Relaxed structures: Ni2In3

The outermost plane of In on both faces of a (0001) film of Ni2In3 was replaced by Al, Ga or Au. The film has 10 atoms in its cell. They relaxed, at the in-plane lattice that an earlier step gave it.

A (0001) film of Ni2In3, about 10 Å thick, relaxed in PBEsol (GPAW):
10
Lattice="4.3488 0 0 -2.1744 3.7662 0 0 0 22.0119" pbc="T T F"
In 2.174 1.255 6.533
Ni 0 2.511 7.596
In 0 0 8.311
Ni 2.174 1.255 9.192
In 0 2.511 10.191
In 2.174 1.255 11.821
Ni 0 2.511 12.82
In 0 0 13.701
Ni 2.174 1.255 14.415
In 0 2.511 15.478

A (0001) film of Ni2In3, about 10 Å thick, with Al for the outermost In, relaxed in PBEsol (GPAW):
10
Lattice="4.3488 0 0 -2.1744 3.7662 0 0 0 21.9463" pbc="T T F"
Al 2.174 1.255 6.77
Ni 0 2.511 7.542
In 0 0 8.184
Ni 2.174 1.255 9.156
In 0 2.511 10.149
In 2.174 1.255 11.798
Ni 0 2.511 12.791
In 0 0 13.762
Ni 2.174 1.255 14.404
Al 0 2.511 15.176

A (0001) film of Ni2In3, about 10 Å thick, with Ga for the outermost In, relaxed in PBEsol (GPAW):
10
Lattice="4.3488 0 0 -2.1744 3.7662 0 0 0 21.9463" pbc="T T F"
Ga 2.174 1.255 6.751
Ni 0 2.511 7.549
In 0 0 8.198
Ni 2.174 1.255 9.166
In 0 2.511 10.148
In 2.174 1.255 11.799
Ni 0 2.511 12.78
In 0 0 13.748
Ni 2.174 1.255 14.397
Ga 0 2.511 15.196

A (0001) film of Ni2In3, about 10 Å thick, with Au for the outermost In, relaxed in PBEsol (GPAW) (doubtful):
10
Lattice="4.3488 0 0 -2.1744 3.7662 0 0 0 21.9463" pbc="T T F"
Au 2.174 1.255 6.63
Ni 0 2.511 7.651
In 0 0 8.109
Ni 2.174 1.255 9.155
In 0 2.511 10.187
In 2.174 1.255 11.759
Ni 0 2.511 12.791
In 0 0 13.837
Ni 2.174 1.255 14.295
Au 0 2.511 15.316
